Relaxed structures: Hf2Si

Films of Hf2Si with (101) faces were cut to different thicknesses. Each has the bulk's composition, and bare surfaces. The in-plane lattice was held at the bulk's, and all atoms relaxed.

The (101) surface of Hf2Si (I4/mcm), 4.0 Å film, relaxed in LDA (VASP):
6
Lattice="5.2318 -0.0001 0 -1.248 5.0808 0 0 0 15.7532" pbc="T T F"
Hf 2.051 1.238 6.646
Si 0.665 3.579 6.796
Hf 3.256 4.335 7.409
Hf 4.471 1.912 8.345
Si 1.831 2.668 8.957
Hf 0.445 5.009 9.108

The (101) surface of Hf2Si (I4/mcm), 6.0 Å film, relaxed in LDA (VASP):
9
Lattice="5.2318 -0.0001 0 -1.248 5.0808 0 0 0 17.7568" pbc="T T F"
Hf 2.034 1.224 6.658
Si 0.64 3.614 6.812
Hf 3.248 4.338 7.33
Hf 4.493 1.88 8.496
Si 1.875 2.638 8.878
Hf 0.513 5 9.261
Hf 3.198 4.377 10.427
Si 3.117 1.672 10.944
Hf 0.464 2.456 11.099

The (101) surface of Hf2Si (I4/mcm), 8.0 Å film, relaxed in LDA (VASP):
12
Lattice="5.2318 -0.0001 0 -1.248 5.0808 0 0 0 19.7605" pbc="T T F"
Hf 2.072 1.268 6.642
Si 0.654 3.629 6.802
Hf 3.277 4.354 7.34
Hf 4.454 1.895 8.455
Si 1.845 2.665 8.895
Hf 0.486 5.036 9.222
Hf 3.258 4.336 10.538
Si 3.147 1.625 10.865
Hf 0.538 2.395 11.305
Hf 0.466 5.017 12.421
Si 4.338 0.662 12.959
Hf 2.919 3.023 13.118

The (101) surface of Hf2Si (I4/mcm), 10.0 Å film, relaxed in LDA (VASP):
15
Lattice="5.2318 -0.0001 0 -1.248 5.0808 0 0 0 21.7641" pbc="T T F"
Hf 2.048 1.252 6.647
Si 0.63 3.614 6.809
Hf 3.25 4.351 7.333
Hf 4.446 1.882 8.469
Si 1.828 2.67 8.888
Hf 0.471 5.033 9.22
Hf 3.222 4.368 10.505
Si 3.121 1.658 10.882
Hf 0.497 2.402 11.259
Hf 0.551 4.97 12.544
Si 4.413 0.644 12.876
Hf 3.023 2.998 13.295
Hf 0.474 2.426 14.431
Si -0.865 4.786 14.955
Hf 2.983 0.519 15.117
